Crystal record: RbLiAu2 (P4/mmm)

The starting structure is that of RbAu (Pm-3m), with half of the Rb replaced by Li in one ordered arrangement.

Method
VASP relaxed the cell in PBEsol, with PBE PAW potentials (Li_sv, Rb_sv, Au), a 520 eV cutoff, Gaussian smearing of 0.1 eV. A copy was also relaxed with the machine-learned potential PET-MAD-S 1.6.

Computing times, on virtual CPUs of a shared server
Method | k-points | One run
PBEsol (VASP) | 11×11×5 | 50 s on 1 CPU
r2SCAN (VASP) | 11×11×5 | 4.2 min on 1 CPU
PET-MAD-S 1.6 | n/a | under 1 s on 1 CPU
One run is the wall time to compute the 4-atom cell from scratch, at fixed geometry with those k-points, plus any analysis of its bands, orbitals and charges, which differs between methods.

A machine-learned potential finds that this structure, once disturbed, distorts and gains at least 9 meV per atom. The density of states is a broadened average over interpolated bands, and can be 20% or more from the value at the Fermi level itself. The Fermi velocity is from interpolated bands, which at times puts it 10 to 20% too low.

Properties
Property | PBEsol | PET-MAD-S 1.6
Formation energy (eV/atom) | −0.199 | −0.305
Volume per atom (Å³) | 21.73 | 23.12
Bulk modulus (GPa) | n/a | 29
Density of states at E_F (states/eV per atom) | 0.21 | n/a
Highest phonon at Γ (cm⁻¹) | 295 | 301
Mean Fermi velocity (10⁵ m/s) | 6.2 | n/a

It has no band gap in PBEsol. With 14×14×6 k-points in place of 11×11×5, PBEsol gives a mean Fermi velocity of 6.7 × 10⁵ m/s. Local-orbital BLYP in the program SIESTA disagrees on the volume per atom, giving 25.53 Å³.

Stability
At 0 K, PBEsol finds no imaginary vibration at the zone centre, though PET-MAD-S 1.6 finds it unstable, with imaginary vibration in a supercell of 64 atoms (down to 30i cm⁻¹).

Structure
The crystal is tetragonal (P4/mmm). Its primitive cell in extended XYZ format, in Å:
4
Lattice="3.3321 0 0 0 3.3321 0 0 0 7.8286" pbc="T T T"
Li 1.666 1.666 0
Rb 1.666 1.666 3.914
Au 0 0 6.414
Au 0 0 1.414